Relaxed structures: Hf2ZrTiN4

Biaxial strain was applied to Hf2ZrTiN4 in the (100) plane. Positive strain is tensile. Indices refer to the conventional cell of the ordered crystal (P2/m). On the hexagonal axes of the simpler crystal in which Ti and Zr aren't told apart, (100) is of the type {0001}. The atoms and the rest of the lattice relaxed, so that the only stress is the imposed one.

Hf2ZrTiN4 (P2/m), -2% biaxial strain in the (100) plane, relaxed in PBEsol (VASP):
{"group": "P2/m", "cell": {"a": 5.342, "b": 3.088, "c": 5.516, "beta": 108.9}, "sites": [["Hf", "1a", 0, 0, 0], ["Hf", "1e", 0.5, 0.5, 0], ["N", "2m", 0.2431, 0, 0.7477], ["N", "2n", 0.2429, 0.5, 0.2466], ["Ti", "1f", 0, 0.5, 0.5], ["Zr", "1g", 0.5, 0, 0.5]]}

Hf2ZrTiN4 (P2/m), -1% biaxial strain in the (100) plane, relaxed in PBEsol (VASP):
{"group": "P2/m", "cell": {"a": 5.396, "b": 3.12, "c": 5.48, "beta": 109.21}, "sites": [["Hf", "1a", 0, 0, 0], ["Hf", "1e", 0.5, 0.5, 0], ["N", "2m", 0.2433, 0, 0.7484], ["N", "2n", 0.2429, 0.5, 0.2462], ["Ti", "1f", 0, 0.5, 0.5], ["Zr", "1g", 0.5, 0, 0.5]]}

Hf2ZrTiN4 (P2/m), +1% biaxial strain in the (100) plane, relaxed in PBEsol (VASP):
{"group": "P2/m", "cell": {"a": 5.413, "b": 3.183, "c": 5.505, "beta": 109.86}, "sites": [["Hf", "1a", 0, 0, 0], ["Hf", "1f", 0, 0.5, 0.5], ["N", "2m", 0.2506, 0, 0.7562], ["N", "2n", 0.2459, 0.5, 0.2427], ["Ti", "1e", 0.5, 0.5, 0], ["Zr", "1g", 0.5, 0, 0.5]]}

Hf2ZrTiN4 (P2/m), +2% biaxial strain in the (100) plane, relaxed in PBEsol (VASP):
{"group": "P2/m", "cell": {"a": 5.382, "b": 3.214, "c": 5.56, "beta": 110.17}, "sites": [["Hf", "1a", 0, 0, 0], ["Hf", "1f", 0, 0.5, 0.5], ["N", "2m", 0.2501, 0, 0.756], ["N", "2n", 0.2458, 0.5, 0.2426], ["Ti", "1e", 0.5, 0.5, 0], ["Zr", "1g", 0.5, 0, 0.5]]}

Hf2ZrTiN4 (P2/m), +2% biaxial strain in the (100) plane, other dimensions held, relaxed in PBEsol (VASP):
{"group": "P2/m", "cell": {"a": 5.458, "b": 3.214, "c": 5.56, "beta": 109.9}, "sites": [["Hf", "1a", 0, 0, 0], ["Hf", "1f", 0, 0.5, 0.5], ["N", "2m", 0.2492, 0, 0.7551], ["N", "2n", 0.2449, 0.5, 0.243], ["Ti", "1e", 0.5, 0.5, 0], ["Zr", "1g", 0.5, 0, 0.5]]}
